Trigonal Na2LiRhCl6 from first principles

The starting structure is a calculated one from the Alexandria database (agm004962254).

Method
We optimised the atoms and lattice with plane-wave r2SCAN in our DFT code, keeping the symmetry. We then ran the hybrid HSE06 (VASP) on the result. For comparison we relaxed it with PBEsol (our DFT code).

Computing times, on virtual CPUs of a shared AMD EPYC server
Method | k-points | One run
r2SCAN (our DFT code) | 5×5×5 | 63 s on 1 CPU
PBEsol (our DFT code) | 5×5×5 | 37 s on 1 CPU
r2SCAN+rVV10+SOC (our DFT code) | 5×5×5 | 70 s on 2 CPUs
HSE06 (VASP) | 3×3×3 | not given
DD-r2SCANH (our DFT code) | 3×3×3 | 1.8 min on 1 CPU
HSE06+BSE (VASP) | 5×5×5 | not given
PBEsol+DMFT (w2dynamics) | 6×6×6 | not given
One run is the wall time to compute the 10-atom cell from scratch, at fixed geometry with those k-points, plus any analysis of its bands, orbitals and charges, which differs between methods. One run of DD-r2SCANH (our DFT code) leaves out the run for its permittivity. The time of a method with +BSE in its name includes its semilocal bands and screening, but not the run whose gap it borrows. DMFT's k-points and times are for primitive cells, which can have fewer atoms, and one run covers its bands and all the iterations of its loop.

Structure
The crystal is trigonal (R3). Its primitive cell in extended XYZ format, in Å:
10
Lattice="-6.5842 3.219 1.8585 -6.5842 0 -3.717 -6.5842 -3.219 1.8585" pbc="T T T"
Li -16.387 0 0
Na -19.744 0 0
Na -10.003 0 0
Cl -8.612 2.32 0.175
Cl -8.612 -1.311 1.922
Cl -8.612 -1.009 -2.096
Cl -11.36 1.052 -2.082
Cl -11.36 1.277 1.952
Cl -11.36 -2.329 0.13
Rh -3.428 0 0

Properties
Property | Method and value
Band gap (eV) | r2SCAN gives 2.31, HSE06 gives 3.72, PBEsol gives 1.96
Formation energy (eV/atom) | r2SCAN gives −1.587, PBEsol gives −1.392
Volume per atom (Å³) | r2SCAN gives 23.63, PBEsol gives 23.56
Mean static permittivity | r2SCAN gives 5.5, PBEsol gives 5.8
Bulk modulus (GPa) | PBEsol gives 16
Harmonic-mean electron mass (m_e) | PBEsol gives 3.926

In r2SCAN the gap is nearly direct; the valence edge is mainly Rh d and Cl p; the conduction edge is mainly Rh d and Cl p. The hybrid DD-r2SCANH in our DFT code disagrees on the band gap, giving 5.64 eV. Local-orbital rev-vdW-DF2 in the program CP2K has no result, as it failed a test of convergence. HLE17 in the program VASP has no result, as it failed a test of convergence. Dynamical mean-field theory (PBEsol+DMFT in w2dynamics; U = 4.5 eV and J = 0.67 eV on Rh d; a static U of 4 eV on Cl p) describes the paramagnet at 600 K. Such results depend on U and J. The paramagnet is an insulator, but the Monte Carlo doesn't settle the size of its gap. It has no large unscreened d moment. Excitons were added by the Bethe-Salpeter equation (HSE06+BSE, in VASP), on r2SCAN bands moved rigidly to the gap of HSE06. In tests, such excitons' binding energies lay 10 to 90% above those of published calculations. The ions are held still. In a polar crystal their screening weakens the real binding, at times severalfold if it is well under 1 eV. HSE06's gap is often 1 to 3 eV too narrow in a wide-gap crystal, and about 1 eV in a thin film, which puts the excitons too low by as much, and an index up to 15% too high. In HSE06+BSE, the lowest direct exciton's binding energy is 3.18 eV and the lowest bright exciton's energy is 2.95 eV. The binding energy counts from the smallest direct gap, and that exciton is dark or weak.

Stability
At 0 K, r2SCAN finds no imaginary vibration at the zone centre.